Relaxed structures: Ti

Hydrostatic pressure was applied to Ti. The atoms and the lattice relaxed at each pressure.

Ti (P6/mmm), at 3 GPa, relaxed in PBEsol (VASP):
{"group": "P6/mmm", "cell": {"a": 4.468, "c": 2.776}, "sites": [["Ti", "1a", 0, 0, 0], ["Ti", "2d", "1/3", "2/3", 0.5]]}

Ti (P6/mmm), at 3 GPa, relaxed in LDA (GPAW):
{"group": "P6/mmm", "cell": {"a": 4.415, "c": 2.751}, "sites": [["Ti", "1a", 0, 0, 0], ["Ti", "2d", "1/3", "2/3", 0.5]]}

Ti (P6/mmm), at 3 GPa, relaxed in LAK (VASP):
{"group": "P6/mmm", "cell": {"a": 4.616, "c": 2.835}, "sites": [["Ti", "1a", 0, 0, 0], ["Ti", "2d", "1/3", "2/3", 0.5]]}

Ti (P6/mmm), at 6 GPa, relaxed in PBEsol (VASP):
{"group": "P6/mmm", "cell": {"a": 4.434, "c": 2.757}, "sites": [["Ti", "1a", 0, 0, 0], ["Ti", "2d", "1/3", "2/3", 0.5]]}

Ti (P6/mmm), at 6 GPa, relaxed in LDA (GPAW):
{"group": "P6/mmm", "cell": {"a": 4.383, "c": 2.734}, "sites": [["Ti", "1a", 0, 0, 0], ["Ti", "2d", "1/3", "2/3", 0.5]]}

Ti (P6/mmm), at 6 GPa, relaxed in LAK (VASP):
{"group": "P6/mmm", "cell": {"a": 4.578, "c": 2.815}, "sites": [["Ti", "1a", 0, 0, 0], ["Ti", "2d", "1/3", "2/3", 0.5]]}

Ti (P6/mmm), at 12 GPa, relaxed in PBEsol (VASP):
{"group": "P6/mmm", "cell": {"a": 4.372, "c": 2.724}, "sites": [["Ti", "1a", 0, 0, 0], ["Ti", "2d", "1/3", "2/3", 0.5]]}

Ti (P6/mmm), at 12 GPa, relaxed in LDA (GPAW):
{"group": "P6/mmm", "cell": {"a": 4.326, "c": 2.702}, "sites": [["Ti", "1a", 0, 0, 0], ["Ti", "2d", "1/3", "2/3", 0.5]]}

Ti (P6/mmm), at 12 GPa, relaxed in LAK (VASP):
{"group": "P6/mmm", "cell": {"a": 4.509, "c": 2.781}, "sites": [["Ti", "1a", 0, 0, 0], ["Ti", "2d", "1/3", "2/3", 0.5]]}
